Relaxed structures: NbBi

Films of NbBi with (110) faces were cut to different thicknesses. Each has the bulk's composition, and bare surfaces. The in-plane lattice was held at the bulk's, and all atoms relaxed.

The (110) surface of NbBi (I41md), 4.1 Å film, relaxed in PBE (GPAW):
6
Lattice="5.4427 0 0 -2.7213 6.2621 0 0 0 15.7255" pbc="T T F"
Bi -0.126 4.217 6.065
Nb 2.376 3.04 7.082
Bi 4.082 0.385 7.863
Nb 1.361 0.727 7.863
Nb 0.345 3.04 8.644
Bi 2.847 4.217 9.66

The (110) surface of NbBi (I41md), 5.5 Å film, relaxed in PBE (GPAW):
8
Lattice="5.4427 0 0 -2.7213 6.2621 0 0 0 17.0883" pbc="T T F"
Bi 0.34 4.431 6.455
Bi 4.422 1.3 6.63
Nb 2.209 2.715 8.055
Nb -1.528 6.147 8.055
Nb -0.168 3.016 9.033
Nb 0.848 5.846 9.033
Bi 3.061 4.431 10.458
Bi 1.701 1.3 10.634

The (110) surface of NbBi (I41md), 6.8 Å film, relaxed in PBE (GPAW):
10
Lattice="5.4427 0 0 -2.7213 6.2621 0 0 0 18.4511" pbc="T T F"
Bi -0.906 4.068 6.433
Bi 4.195 0.908 7.078
Nb 1.628 2.728 7.082
Nb 1.456 0.584 8.381
Nb 0 3.015 9.226
Bi 2.721 4.367 9.226
Nb 3.987 0.584 10.07
Bi 1.248 0.908 11.373
Nb 3.814 2.728 11.369
Bi 0.906 4.068 12.018

The (110) surface of NbBi (I41md), 8.2 Å film, relaxed in PBE (GPAW):
12
Lattice="5.4427 0 0 -2.7213 6.2621 0 0 0 19.8138" pbc="T T F"
Bi -0.246 4.475 6.418
Nb 1.721 2.556 6.999
Bi 4.335 1.092 7.318
Nb 1.492 0.316 8.108
Bi 3.129 4.073 8.994
Nb 0.454 3.117 9.311
Nb 1.815 6.248 10.503
Bi 1.769 0.942 10.82
Nb 2.853 3.447 11.706
Bi 0.253 4.223 12.496
Nb -2.361 5.687 12.815
Bi 3.836 1.344 13.396
